Relaxed structures: Cl

Hydrostatic pressure was applied to Cl. The atoms and the lattice relaxed at each pressure.

Cl (P21/c), relaxed in r2SCAN+D3(BJ) (our DFT code) (doubtful):
{"group": "P2_1/c", "cell": {"a": 3.883, "b": 3.983, "c": 7.921, "beta": 116.95}, "sites": [["Cl", "4e", 0.2086, 0.624, 0.6093]]}

Cl (P21/c), relaxed in rVV10 (our DFT code):
{"group": "P2_1/c", "cell": {"a": 3.889, "b": 3.957, "c": 7.666, "beta": 117.4}, "sites": [["Cl", "4e", 0.2169, 0.6342, 0.6127]]}

Cl (P21/c), relaxed in LDA (GPAW):
{"group": "P2_1/c", "cell": {"a": 3.668, "b": 3.666, "c": 7.501, "beta": 116.95}, "sites": [["Cl", "4e", 0.2249, 0.6416, 0.6153]]}

Cl (P21/c), at 1.5 GPa, relaxed in r2SCAN+D3(BJ) (our DFT code):
{"group": "P2_1/c", "cell": {"a": 3.736, "b": 3.86, "c": 7.45, "beta": 115.29}, "sites": [["Cl", "4e", 0.2114, 0.6329, 0.6115]]}

Cl (P21/c), at 1.5 GPa, relaxed in rVV10 (our DFT code):
{"group": "P2_1/c", "cell": {"a": 3.751, "b": 3.861, "c": 7.347, "beta": 115.84}, "sites": [["Cl", "4e", 0.2183, 0.6411, 0.6142]]}

Cl (P21/c), at 1.5 GPa, relaxed in LDA (GPAW):
{"group": "P2_1/c", "cell": {"a": 3.577, "b": 3.611, "c": 7.216, "beta": 115.5}, "sites": [["Cl", "4e", 0.2254, 0.6471, 0.6164]]}

Cl (P21/c), at 1.5 GPa, relaxed in BEEF-vdW (VASP) (doubtful: it relaxed to a cell whose proportions differ from the given one's by over 8%):
{"group": "P2_1/c", "cell": {"a": 3.946, "b": 4.331, "c": 7.485, "beta": 117.97}, "sites": [["Cl", "4e", 0.2011, 0.6329, 0.6079]]}

Cl (P21/c), at 1.5 GPa, relaxed in HSE06+D3 (VASP):
{"group": "P2_1/c", "cell": {"a": 3.887, "b": 4.111, "c": 7.449, "beta": 116.46}, "sites": [["Cl", "4e", 0.2015, 0.6276, 0.6076]]}

Cl (P21/c), at 3 GPa, relaxed in r2SCAN+D3(BJ) (our DFT code):
{"group": "P2_1/c", "cell": {"a": 3.646, "b": 3.781, "c": 7.233, "beta": 114.43}, "sites": [["Cl", "4e", 0.2133, 0.6381, 0.6128]]}

Cl (P21/c), at 3 GPa, relaxed in rVV10 (our DFT code):
{"group": "P2_1/c", "cell": {"a": 3.661, "b": 3.797, "c": 7.171, "beta": 114.95}, "sites": [["Cl", "4e", 0.2195, 0.6458, 0.6151]]}

Cl (P21/c), at 3 GPa, relaxed in LDA (GPAW):
{"group": "P2_1/c", "cell": {"a": 3.512, "b": 3.567, "c": 7.047, "beta": 114.6}, "sites": [["Cl", "4e", 0.226, 0.6511, 0.6171]]}

Cl (P21/c), at 3 GPa, relaxed in BEEF-vdW (VASP) (doubtful: it relaxed to a cell whose proportions differ from the given one's by over 8%):
{"group": "P2_1/c", "cell": {"a": 3.793, "b": 4.143, "c": 7.294, "beta": 117.01}, "sites": [["Cl", "4e", 0.2069, 0.6382, 0.61]]}

Cl (P21/c), at 3 GPa, relaxed in HSE06+D3 (VASP):
{"group": "P2_1/c", "cell": {"a": 3.742, "b": 3.947, "c": 7.236, "beta": 115.15}, "sites": [["Cl", "4e", 0.205, 0.632, 0.6094]]}

Cl (P21/c), at 4.5 GPa, relaxed in r2SCAN+D3(BJ) (our DFT code):
{"group": "P2_1/c", "cell": {"a": 3.58, "b": 3.723, "c": 7.087, "beta": 113.82}, "sites": [["Cl", "4e", 0.2149, 0.642, 0.6136]]}

Cl (P21/c), at 4.5 GPa, relaxed in rVV10 (our DFT code):
{"group": "P2_1/c", "cell": {"a": 3.595, "b": 3.746, "c": 7.048, "beta": 114.29}, "sites": [["Cl", "4e", 0.2206, 0.6493, 0.6158]]}

Cl (P21/c), at 4.5 GPa, relaxed in LDA (GPAW):
{"group": "P2_1/c", "cell": {"a": 3.461, "b": 3.531, "c": 6.926, "beta": 113.93}, "sites": [["Cl", "4e", 0.2266, 0.6544, 0.6176]]}

Cl (P21/c), at 4.5 GPa, relaxed in BEEF-vdW (VASP):
{"group": "P2_1/c", "cell": {"a": 3.692, "b": 3.994, "c": 7.156, "beta": 115.86}, "sites": [["Cl", "4e", 0.2105, 0.6414, 0.6115]]}

Cl (P21/c), at 4.5 GPa, relaxed in HSE06+D3 (VASP):
{"group": "P2_1/c", "cell": {"a": 3.642, "b": 3.861, "c": 7.082, "beta": 114.37}, "sites": [["Cl", "4e", 0.2071, 0.6361, 0.6105]]}
